Magnetic moments of Mn3Zn2C (P4132)

The starting structure is that of Nb3Al2C (P4132), with Nb replaced by Mn, and Al replaced by Zn.

VASP relaxed the atoms and the lattice in PBE, with PBE PAW potentials (C, Mn_pv, Zn), a 520 eV cutoff, Gaussian smearing of 0.1 eV and 4×4×4 k-points along the computed cell's own vectors. The spins are collinear and spin–orbit coupling is left out, so no moment has an orbital part. An atom's moment is the part within a sphere round it, so the atoms' moments needn't add up to the cell's. In a test, such moments on V to Ni lay typically 0.2 to 0.4 μB from measured ordered moments. In a test, a search of spin orders like the one below ended with antiparallel spins for three in four known antiferromagnets, and with parallel ones for seven in eight ferromagnets.

Computing times, on virtual CPUs of a shared Intel Xeon server
Method | k-points | Work | Runs | Total CPU time
PBE (VASP) | 4×4×4 | 1 cell of 24 atoms, relaxed | 5 | 3.1 h
A total includes any relaxation, mostly from another method's geometry, and further runs for band edges, spin states, other properties or references, whose cells and meshes can differ.

The PBE formation energy is against the pure elements, each relaxed by the same method, and has no fitted corrections. In a test on known compounds, such values lay typically 0.05 eV per atom from measured enthalpies, and over 0.18 in one case of ten. It doesn't show whether the crystal is stable against other compounds.

Property | Method and value
Net spin moment of the 24-atom cell | PBE gives 21.64 μB
Formation energy | PBE gives −0.046 eV/atom
Volume | PBE gives 11.13 Å³ per atom

In PBE the state given has parallel spins, and no gap or one of under 0.1 eV. Its spins started with sizes of 4 μB on Mn. The crystal was first relaxed from a start with parallel spins, and two other patterns of signs were then tried at that geometry. The first state is the one given. The nearest other had antiparallel spins that don't cancel, with a net moment of 18.69 μB for this cell, and lay 19 meV per atom of Mn above it. An order that wasn't tried may lie lower. The relaxation kept the symmetry of the atoms and their starting spins. Any distortions of under 0.02 Å were then averaged out.

The crystal is cubic, P4132 (No. 213), with a = 6.441 Å. These and the sites are of the conventional cell, and the computed one has 24 atoms.

Element | Site | Position | Spin moment in PBE (μB)
C | 4a | 0.3750, 0.3750, 0.3750 | −0.14
Mn | 12d | 0.1250, 0.2107, 0.4607 | 1.91
Zn | 8c | 0.0690, 0.0690, 0.0690 | −0.07